Relaxed structures: GeSi2C2Sn

The amount of Bi in GeSi2C2Sn was varied, by putting it in place of one Sn atom (site 2 of 2) in cells of 36 and 24 atoms. In each cell the atoms and the lattice relaxed.

Bi substituting for Sn (site 2 of 2) in GeSi2C2Sn (P3m1), 16.7% Bi, relaxed in r2SCAN:
{"group": "P31m", "cell": {"a": 6.081, "c": 17.783}, "sites": [["Bi", "1a", 0, 0, 0.1825], ["C", "1a", 0, 0, 0.0402], ["C", "1a", 0, 0, 0.3621], ["C", "2b", "1/3", "2/3", 0.0534], ["C", "2b", "1/3", "2/3", 0.3659], ["C", "3c", 0, 0.6411, 0.2291], ["C", "3c", 0, 0.6684, 0.5329], ["Ge", "1a", 0, 0, 0.6992], ["Ge", "2b", "1/3", "2/3", 0.6962], ["Ge", "3c", 0, 0.662, 0.8865], ["Si", "1a", 0, 0, 0.8318], ["Si", "2b", "1/3", "2/3", 0.8277], ["Si", "3c", 0, 0.6566, 0.3329], ["Si", "3c", 0, 0.6691, 0.0208], ["Si", "3c", 0, 0.6693, 0.6381], ["Sn", "1a", 0, 0, 0.4865], ["Sn", "2b", "1/3", "2/3", 0.181], ["Sn", "2b", "1/3", "2/3", 0.4894]]}

Bi substituting for Sn (site 2 of 2) in GeSi2C2Sn (P3m1), 16.7% Bi, relaxed in PBE:
{"group": "P31m", "cell": {"a": 6.111, "c": 17.966}, "sites": [["Bi", "1a", 0, 0, 0.1823], ["C", "1a", 0, 0, 0.0389], ["C", "1a", 0, 0, 0.362], ["C", "2b", "1/3", "2/3", 0.0538], ["C", "2b", "1/3", "2/3", 0.3657], ["C", "3c", 0, 0.642, 0.2297], ["C", "3c", 0, 0.6686, 0.5325], ["Ge", "1a", 0, 0, 0.6993], ["Ge", "2b", "1/3", "2/3", 0.6958], ["Ge", "3c", 0, 0.6612, 0.8874], ["Si", "1a", 0, 0, 0.832], ["Si", "2b", "1/3", "2/3", 0.8272], ["Si", "3c", 0, 0.6572, 0.3329], ["Si", "3c", 0, 0.6696, 0.637], ["Si", "3c", 0, 0.6698, 0.0218], ["Sn", "1a", 0, 0, 0.4858], ["Sn", "2b", "1/3", "2/3", 0.1816], ["Sn", "2b", "1/3", "2/3", 0.4887]]}

Bi substituting for Sn (site 2 of 2) in GeSi2C2Sn (P3m1), 25% Bi, relaxed in r2SCAN (doubtful):
24
Lattice="1.7309 -2.998 0 1.7309 2.998 0 0 0 37.6582" pbc="T T T"
Ge 1.731 0.999 1.857
Si 1.731 -0.999 2.9
Ge 1.731 -0.999 5.239
Si 1.731 0.999 6.304
C 1.731 0.999 8.166
Sn 1.731 -0.999 8.979
C 1.731 -0.999 11.173
Si 1.731 0.999 11.752
C 1.731 0.999 13.594
Bi 1.731 -0.999 14.709
C 1.731 -0.999 18.844
Si 1.731 0.999 19.039
Ge 1.731 0.999 21.609
Si 1.731 -0.999 22.815
Ge 1.731 -0.999 25.177
Si 1.731 0.999 26.283
C 1.731 0.999 28.162
Sn 1.731 -0.999 28.942
C 1.731 -0.999 31.162
Si 1.731 0.999 31.721
C 1.731 0.999 33.595
Sn 1.731 -0.999 34.375
C 1.731 -0.999 36.602
Si 1.731 0.999 37.14

Bi substituting for Sn (site 2 of 2) in GeSi2C2Sn (P3m1), 25% Bi, relaxed in PBE:
24
Lattice="1.7341 -3.0035 0 1.7341 3.0035 0 0 0 38.2553" pbc="T T T"
Ge 1.734 1.001 1.869
Si 1.734 -1.001 2.951
Ge 1.734 -1.001 5.311
Si 1.734 1.001 6.413
C 1.734 1.001 8.282
Sn 1.734 -1.001 9.11
C 1.734 -1.001 11.319
Si 1.734 1.001 11.898
C 1.734 1.001 13.749
Bi 1.734 -1.001 14.879
C 1.734 -1.001 19.039
Si 1.734 1.001 19.206
Ge 1.734 1.001 21.917
Si 1.734 -1.001 23.219
Ge 1.734 -1.001 25.626
Si 1.734 1.001 26.798
C 1.734 1.001 28.68
Sn 1.734 -1.001 29.479
C 1.734 -1.001 31.712
Si 1.734 1.001 32.272
C 1.734 1.001 34.155
Sn 1.734 -1.001 34.952
C 1.734 -1.001 37.197
Si 1.734 1.001 37.722
